Relaxed structures: SnPt3S4Se4

In SnPt3S4Se4 at 1 GPa, every Sn atom was replaced by Ti, Zr, Nb or Hf. Each began in the structure of SnPt3S4Se4, and the atoms and the lattice relaxed at 1 GPa within its symmetry.

TiPt3S4Se4 (P3m1), at 1 GPa, relaxed in r2SCAN+D3(BJ) (VASP):
{"group": "P3m1", "cell": {"a": 3.603, "c": 21.015}, "sites": [["Pt", "1a", 0, 0, 0.0016], ["Pt", "1a", 0, 0, 0.2425], ["Pt", "1a", 0, 0, 0.499], ["S", "1b", "1/3", "2/3", 0.058], ["S", "1b", "1/3", "2/3", 0.8197], ["S", "1c", "2/3", "1/3", 0.6938], ["S", "1c", "2/3", "1/3", 0.9447], ["Se", "1b", "1/3", "2/3", 0.3073], ["Se", "1b", "1/3", "2/3", 0.564], ["Se", "1c", "2/3", "1/3", 0.1779], ["Se", "1c", "2/3", "1/3", 0.4345], ["Ti", "1a", 0, 0, 0.757]]}

TiPt3S4Se4 (P3m1), at 1 GPa, relaxed in rev-vdW-DF2 (VASP):
{"group": "P3m1", "cell": {"a": 3.634, "c": 20.425}, "sites": [["Pt", "1a", 0, 0, 0.003], ["Pt", "1a", 0, 0, 0.2429], ["Pt", "1a", 0, 0, 0.4977], ["S", "1b", "1/3", "2/3", 0.061], ["S", "1b", "1/3", "2/3", 0.8212], ["S", "1c", "2/3", "1/3", 0.6913], ["S", "1c", "2/3", "1/3", 0.9442], ["Se", "1b", "1/3", "2/3", 0.31], ["Se", "1b", "1/3", "2/3", 0.565], ["Se", "1c", "2/3", "1/3", 0.176], ["Se", "1c", "2/3", "1/3", 0.431], ["Ti", "1a", 0, 0, 0.7567]]}

ZrPt3S4Se4 (P3m1), at 1 GPa, relaxed in r2SCAN+D3(BJ) (VASP):
{"group": "P3m1", "cell": {"a": 3.655, "c": 21.078}, "sites": [["Pt", "1a", 0, 0, 0.0084], ["Pt", "1a", 0, 0, 0.2427], ["Pt", "1a", 0, 0, 0.4919], ["S", "1b", "1/3", "2/3", 0.0634], ["S", "1b", "1/3", "2/3", 0.8256], ["S", "1c", "2/3", "1/3", 0.688], ["S", "1c", "2/3", "1/3", 0.9529], ["Se", "1b", "1/3", "2/3", 0.3059], ["Se", "1b", "1/3", "2/3", 0.5554], ["Se", "1c", "2/3", "1/3", 0.1798], ["Se", "1c", "2/3", "1/3", 0.4291], ["Zr", "1a", 0, 0, 0.7569]]}

ZrPt3S4Se4 (P3m1), at 1 GPa, relaxed in rev-vdW-DF2 (VASP):
{"group": "P3m1", "cell": {"a": 3.68, "c": 20.619}, "sites": [["Pt", "1a", 0, 0, 0.0097], ["Pt", "1a", 0, 0, 0.2432], ["Pt", "1a", 0, 0, 0.4903], ["S", "1b", "1/3", "2/3", 0.066], ["S", "1b", "1/3", "2/3", 0.8273], ["S", "1c", "2/3", "1/3", 0.686], ["S", "1c", "2/3", "1/3", 0.9526], ["Se", "1b", "1/3", "2/3", 0.3082], ["Se", "1b", "1/3", "2/3", 0.5559], ["Se", "1c", "2/3", "1/3", 0.1782], ["Se", "1c", "2/3", "1/3", 0.4257], ["Zr", "1a", 0, 0, 0.7569]]}

NbPt3S4Se4 (P3m1), at 1 GPa, relaxed in r2SCAN+D3(BJ) (VASP):
{"group": "P3m1", "cell": {"a": 3.587, "c": 21.408}, "sites": [["Nb", "1a", 0, 0, 0.757], ["Pt", "1a", 0, 0, 0.0024], ["Pt", "1a", 0, 0, 0.2423], ["Pt", "1a", 0, 0, 0.4983], ["S", "1b", "1/3", "2/3", 0.0582], ["S", "1b", "1/3", "2/3", 0.8237], ["S", "1c", "2/3", "1/3", 0.6902], ["S", "1c", "2/3", "1/3", 0.9461], ["Se", "1b", "1/3", "2/3", 0.3064], ["Se", "1b", "1/3", "2/3", 0.5625], ["Se", "1c", "2/3", "1/3", 0.1784], ["Se", "1c", "2/3", "1/3", 0.4344]]}

NbPt3S4Se4 (P3m1), at 1 GPa, relaxed in rev-vdW-DF2 (VASP):
{"group": "P3m1", "cell": {"a": 3.617, "c": 20.784}, "sites": [["Nb", "1a", 0, 0, 0.757], ["Pt", "1a", 0, 0, 0.0045], ["Pt", "1a", 0, 0, 0.2426], ["Pt", "1a", 0, 0, 0.4958], ["S", "1b", "1/3", "2/3", 0.0621], ["S", "1b", "1/3", "2/3", 0.8259], ["S", "1c", "2/3", "1/3", 0.688], ["S", "1c", "2/3", "1/3", 0.9464], ["Se", "1b", "1/3", "2/3", 0.309], ["Se", "1b", "1/3", "2/3", 0.5626], ["Se", "1c", "2/3", "1/3", 0.1763], ["Se", "1c", "2/3", "1/3", 0.4298]]}

HfPt3S4Se4 (P3m1), at 1 GPa, relaxed in r2SCAN+D3(BJ) (VASP):
{"group": "P3m1", "cell": {"a": 3.642, "c": 21.265}, "sites": [["Hf", "1a", 0, 0, 0.7573], ["Pt", "1a", 0, 0, 0.008], ["Pt", "1a", 0, 0, 0.2421], ["Pt", "1a", 0, 0, 0.4926], ["S", "1b", "1/3", "2/3", 0.0627], ["S", "1b", "1/3", "2/3", 0.824], ["S", "1c", "2/3", "1/3", 0.6904], ["S", "1c", "2/3", "1/3", 0.9526], ["Se", "1b", "1/3", "2/3", 0.3051], ["Se", "1b", "1/3", "2/3", 0.5558], ["Se", "1c", "2/3", "1/3", 0.1794], ["Se", "1c", "2/3", "1/3", 0.4299]]}

HfPt3S4Se4 (P3m1), at 1 GPa, relaxed in rev-vdW-DF2 (VASP):
{"group": "P3m1", "cell": {"a": 3.67, "c": 20.748}, "sites": [["Hf", "1a", 0, 0, 0.7572], ["Pt", "1a", 0, 0, 0.0097], ["Pt", "1a", 0, 0, 0.2429], ["Pt", "1a", 0, 0, 0.4902], ["S", "1b", "1/3", "2/3", 0.066], ["S", "1b", "1/3", "2/3", 0.826], ["S", "1c", "2/3", "1/3", 0.6881], ["S", "1c", "2/3", "1/3", 0.9528], ["Se", "1b", "1/3", "2/3", 0.3078], ["Se", "1b", "1/3", "2/3", 0.5556], ["Se", "1c", "2/3", "1/3", 0.178], ["Se", "1c", "2/3", "1/3", 0.4257]]}
